Crystal record: Ga2Al4P3As3 (P3m1)

The starting structure is that of AlAs (P6_3mc), with 1/3 of the Al replaced by Ga and 1/2 of the As replaced by P in one ordered arrangement.

VASP relaxed the cell in PBEsol, with PBE PAW potentials (Al, P, Ga_d, As), a 520 eV cutoff, Gaussian smearing of 0.1 eV. That geometry also served for the hybrid HSE06 (VASP). A copy was also relaxed with the machine-learned potential MACE-MPA-0.

Computing times, on virtual CPUs of a shared Intel Xeon server
Method | k-points | One run
PBEsol (VASP) | 8×8×2 | 2.8 min on 1 CPU
r2SCAN (VASP) | 8×8×2 | 2.2 min on 2 CPUs
HSE06 (VASP) | 8×8×2 | 12 min on 16 CPUs
r2SCANh (VASP) | 4×4×1 | 2.6 min on 16 CPUs
MACE-MPA-0 | n/a | under 1 s on 1 CPU
One run is the wall time to compute the 12-atom cell from scratch, at fixed geometry with those k-points, plus any analysis of its bands, orbitals and charges, which differs between methods. HSE06 (VASP) takes its exact exchange from every second k-point along each axis. Semilocal runs correct the energies, forces and stresses of r2SCANh (VASP) for a coarse k-mesh, and a single run's time leaves them out.

The formation energy's elemental references include orthorhombic P.

The crystal is trigonal (P3m1). Its primitive cell in extended XYZ format, in Å:
12
Lattice="3.9256 0 0 -1.9628 3.3996 0 0 0 19.3921" pbc="T T T"
Al 0 2.266 19.378
Al 1.963 1.133 3.318
Al 1.963 1.133 9.78
Al 0 2.266 12.917
P 1.963 1.133 5.696
P 1.963 1.133 12.157
P 0 2.266 15.298
Ga 0 2.266 6.457
Ga 1.963 1.133 16.06
As 0 2.266 2.446
As 0 2.266 8.912
As 1.963 1.133 18.516

At 0 K, PBEsol finds no imaginary vibration at the zone centre.

Band gap (eV): PBEsol gives 1.10, HSE06 gives 1.96
Formation energy (eV/atom): PBEsol gives −0.434, MACE-MPA-0 gives −0.490
Volume per atom (Å³): PBEsol gives 21.57, MACE-MPA-0 gives 22.16
Bulk modulus (GPa): PBEsol gives 78, MACE-MPA-0 gives 84

In PBEsol the gap is indirect; the valence edge is mainly As p. GAM in the program VASP disagrees on the formation energy, giving −0.030 eV/atom.